Sr2PdPtSn6 (Amm2)

Sr2PdPtSn6 was built from SrPdSn3 (I4mm) by replacing 50% of the Pd by Pt in an ordered pattern.

Method
Our DFT code relaxed the cell in r2SCAN, with our DFT code's soft PAW datasets, plane waves to 500 eV, Gaussian smearing of 0.1 eV. A copy was also relaxed with the hybrid HSE06 (our DFT code), PBEsol (our DFT code) and the machine-learned potential PET-MAD-S 1.6.

Computing times, on virtual CPUs of a shared Intel Xeon server
Method | k-points | One run
r2SCAN (our DFT code) | 5×5×4 | 4 min on 2 CPUs
PBEsol (our DFT code) | 5×5×4 | 4 min on 1 CPU
LAK (VASP) | 5×5×4 | not given
rMS-RPBEl (VASP) | 5×5×4 | not given
HISS (our DFT code) | 5×5×4 | 3.4 min on 8 CPUs
HSE06 (our DFT code) | 5×5×4 | 3.6 min on 8 CPUs
PET-MAD-S 1.6 | n/a | under 1 s on 1 CPU
One run is the wall time to compute the 10-atom cell from scratch, at fixed geometry with those k-points, plus any analysis of its bands, orbitals and charges, which differs between methods.

HSE06 tends to make a metal's bands too wide and its moments too large, so a GGA is often nearer to measurement. The density of states is a broadened average over interpolated bands, and can be 20% or more from the value at the Fermi level itself.

Structure
Orthorhombic, Amm2 (No. 38), with a = 6.872 Å, b = 6.845 Å, c = 11.186 Å
Sr 2a (0, 0, 0.0060), 2b (1/2, 0, 0.5044)
Pt 2a (0, 0, 0.3558)
Pd 2b (1/2, 0, 0.8563)
Sn 2b (1/2, 0, 0.0894), 2a (0, 0, 0.5889), 8f (0.250, 0.250, 0.2543)

Properties
Property | r2SCAN | HSE06 | PBEsol | PET-MAD-S 1.6
Formation energy (eV/atom) | −0.623 | −0.648 | −0.639 | −0.621
Volume per atom (Å³) | 26.31 | 26.19 | 25.74 | 26.39
Bulk modulus (GPa) | n/a | 66 | 68 | 62
Density of states within 0.4 eV of E_F (states/eV per atom) | 0.33 | 0.29 | 0.34 | n/a

It has no band gap in r2SCAN, and the states at the Fermi level are mainly Sn p. It has none in HISS or HSE06 either.

Stability
At 0 K, r2SCAN finds no imaginary vibration at the zone centre.